InGaPBi (R3m)

InGaPBi was built from InGaPSb (R3m; itself made from InP by substitution) by replacing Sb by Bi.

We optimised the atoms and lattice with plane-wave PBE in our DFT code, keeping the symmetry. For comparison we relaxed it with the machine-learned potential PET-OMat-S, r2SCAN (our DFT code) and PBEsol (GPAW).

Computing times, on virtual CPUs of a shared Intel Xeon (Granite Rapids) server
Method | k-points | One run
PBE (our DFT code) | 10×10×10 | 2 min on 1 CPU
PBEsol (GPAW) | 10×10×10 | not given
r2SCAN (our DFT code) | 10×10×10 | 1.8 min on 1 CPU
HSE06 (our DFT code) | 6×6×6 | 3.3 min on 2 CPUs
PET-OMat-S | n/a | under 1 s on 1 CPU
One run is the wall time to compute the 4-atom cell from scratch, at fixed geometry with those k-points, plus any analysis of its bands, orbitals and charges, which differs between methods.

The density of states is a broadened average over interpolated bands, and can be 20% or more from the value at the Fermi level itself. The formation energy's elemental references include orthorhombic P.

data_InGaPBi
_symmetry_space_group_name_H-M 'R3m'
_symmetry_Int_Tables_number 160
_cell_length_a 4.378
_cell_length_b 4.378
_cell_length_c 21.485
_cell_angle_alpha 90
_cell_angle_beta 90
_cell_angle_gamma 120
loop_
_atom_site_label
_atom_site_fract_x
_atom_site_fract_y
_atom_site_fract_z
P1 0 0 0.1207
Ga1 0 0 0.0096
In1 0 0 0.4911
Bi1 0 0 0.6286

Property | PBE | PET-OMat-S | r2SCAN | PBEsol
Formation energy (eV/atom) | −0.102 | −0.092 | −0.187 | −0.080
Volume per atom (Å³) | 29.72 | 29.77 | 28.64 | 28.30
Bulk modulus (GPa) | 45 | 44 | n/a | n/a
Density of states at E_F (states/eV per atom) | 0.07 | n/a | 0.02 | 0.05
Shear modulus (GPa) | 23 | 24 | n/a | n/a
Highest phonon at Γ (cm⁻¹) | 304 | 308 | n/a | n/a

It has no band gap in PBE.

At 0 K, PBE finds no imaginary vibration at the zone centre, though local-orbital PBE+D3(BJ) in the program CP2K finds a vibration that is very soft or unstable.